Relaxed structures: MnFe5Pd2

One point defect at a time was put into MnFe5Pd2: Fe vacancy (next to 10 Fe and 4 Pd); Pd vacancy. The perfect cell has 32 atoms. Its lattice was held, and the atoms relaxed.

MnFe5Pd2 (Pmmm), spin-polarized, relaxed in PBEsol:
{"group": "Pmmm", "cell": {"a": 4.028, "b": 4.068, "c": 6.136}, "sites": [["Fe", "1b", 0.5, 0, 0], ["Fe", "1e", 0, 0.5, 0], ["Fe", "1g", 0, 0.5, 0.5], ["Fe", "2t", 0.5, 0.5, 0.2424], ["Mn", "1d", 0.5, 0, 0.5], ["Pd", "2q", 0, 0, 0.2491]]}

A neutral Fe vacancy (next to 10 Fe and 4 Pd) in MnFe5Pd2 (Pmmm), 32-atom cell, spin-polarized, relaxed in PBEsol:
{"group": "Immm", "cell": {"a": 8.056, "b": 8.136, "c": 12.272}, "sites": [["Fe", "2a", 0, 0, 0], ["Fe", "2b", 0, 0.5, 0.5], ["Fe", "2c", 0, 0, 0.5], ["Fe", "4i", 0, 0, 0.2399], ["Fe", "4j", 0, 0.5, 0.2503], ["Fe", "8m", 0.2482, 0, 0.3783], ["Fe", "8m", 0.2494, 0.5, 0.3802], ["Fe", "8n", 0.2473, 0.2513, 0.5], ["Mn", "8k", 0.25, 0.25, 0.25], ["Pd", "8l", 0, 0.2474, 0.374], ["Pd", "8l", 0, 0.263, 0.1177]]}

A neutral Fe vacancy (next to 10 Fe and 4 Pd) in MnFe5Pd2 (Pmmm), 32-atom cell, spin-polarized, relaxed in r2SCAN:
{"group": "Immm", "cell": {"a": 8.271, "b": 8.39, "c": 12.197}, "sites": [["Fe", "2b", 0, 0.5, 0.5], ["Fe", "2c", 0, 0, 0.5], ["Fe", "2d", 0, 0.5, 0], ["Fe", "4i", 0, 0, 0.2511], ["Fe", "4j", 0, 0.5, 0.2414], ["Fe", "8m", 0.2474, 0, 0.1165], ["Fe", "8m", 0.2489, 0.5, 0.1173], ["Fe", "8n", 0.2498, 0.2524, 0], ["Mn", "8k", 0.25, 0.25, 0.25], ["Pd", "8l", 0, 0.2406, 0.1207], ["Pd", "8l", 0, 0.2525, 0.3749]]}

A neutral Pd vacancy in MnFe5Pd2 (Pmmm), 32-atom cell, spin-polarized, relaxed in PBEsol:
{"group": "Imm2", "cell": {"a": 8.056, "b": 8.136, "c": 12.272}, "sites": [["Fe", "4c", 0.233, 0.5, 0.5093], ["Fe", "4c", 0.2468, 0.5, 0.9986], ["Fe", "4d", 0, 0.2441, 0.2513], ["Fe", "4d", 0, 0.2534, 0.7423], ["Fe", "4d", 0, 0.2551, 0.9998], ["Fe", "4d", 0, 0.2644, 0.5078], ["Fe", "8e", 0.2484, 0.2538, 0.1211], ["Fe", "8e", 0.2497, 0.2511, 0.8791], ["Mn", "4c", 0.2371, 0.5, 0.7388], ["Mn", "4c", 0.2396, 0, 0.7524], ["Pd", "2a", 0, 0, 0.1207], ["Pd", "2a", 0, 0, 0.3767], ["Pd", "2a", 0, 0, 0.6175], ["Pd", "2a", 0, 0, 0.8853], ["Pd", "2b", 0, 0.5, 0.1318], ["Pd", "2b", 0, 0.5, 0.3703], ["Pd", "2b", 0, 0.5, 0.8714]]}

A neutral Pd vacancy in MnFe5Pd2 (Pmmm), 32-atom cell, spin-polarized, relaxed in r2SCAN:
{"group": "Imm2", "cell": {"a": 8.271, "b": 8.39, "c": 12.197}, "sites": [["Fe", "4c", 0.2377, 0, 0.5085], ["Fe", "4c", 0.2446, 0.5, 0.4977], ["Fe", "4d", 0, 0.2403, 0.5066], ["Fe", "4d", 0, 0.2447, 0.7445], ["Fe", "4d", 0, 0.2499, 0.9992], ["Fe", "4d", 0, 0.2512, 0.2503], ["Fe", "8e", 0.2487, 0.2465, 0.1177], ["Fe", "8e", 0.2489, 0.2523, 0.3826], ["Mn", "4c", 0.2305, 0, 0.7385], ["Mn", "4c", 0.2468, 0.5, 0.753], ["Pd", "2a", 0, 0, 0.1247], ["Pd", "2a", 0, 0, 0.3748], ["Pd", "2a", 0, 0, 0.8788], ["Pd", "2b", 0, 0.5, 0.1242], ["Pd", "2b", 0, 0.5, 0.3691], ["Pd", "2b", 0, 0.5, 0.6249], ["Pd", "2b", 0, 0.5, 0.8811]]}
